Relaxed structures: Mg2ZnO3

Films of Mg2ZnO3 with (010) faces were cut to different thicknesses. Each has the bulk's composition, and bare surfaces. The in-plane lattice was held at the bulk's, and all atoms relaxed.

The (010) surface of Mg2ZnO3 (Immm), 6.4 Å film, relaxed in PBE (VASP):
18
Lattice="9.0729 0 0 0 3.0289 0 0 0 17.2745" pbc="T T F"
O 0 0 6.467
O 3 0 6.48
O 6.073 0 6.48
Mg 1.509 1.514 6.55
Zn 4.536 1.514 6.484
Mg 7.564 1.514 6.55
Zn 0 0 8.637
Mg 3.061 0 8.637
Mg 6.012 0 8.637
O 1.57 1.514 8.637
O 4.536 1.514 8.637
O 7.503 1.514 8.637
Mg 1.509 1.514 10.725
Mg 7.564 1.514 10.725
O 0 0 10.807
O 3 0 10.794
O 6.073 0 10.794
Zn 4.536 1.514 10.791

The (010) surface of Mg2ZnO3 (Immm), 8.5 Å film, relaxed in PBE (VASP):
24
Lattice="9.0729 0 0 0 3.0289 0 0 0 19.4118" pbc="T T F"
O 0 0 6.447
O 3.006 0 6.487
O 6.067 0 6.487
Mg 1.512 1.514 6.546
Zn 4.536 1.514 6.496
Mg 7.561 1.514 6.546
Zn 0 0 8.601
Mg 3.049 0 8.645
Mg 6.024 0 8.645
O 1.565 1.514 8.634
O 7.508 1.514 8.634
O 4.536 1.514 8.666
O 0 0 10.746
O 2.971 0 10.778
O 6.102 0 10.778
Mg 1.487 1.514 10.767
Zn 4.536 1.514 10.81
Mg 7.586 1.514 10.767
Zn 0 0 12.916
Mg 3.024 0 12.866
Mg 6.049 0 12.866
O 1.531 1.514 12.925
O 7.542 1.514 12.925
O 4.536 1.514 12.964
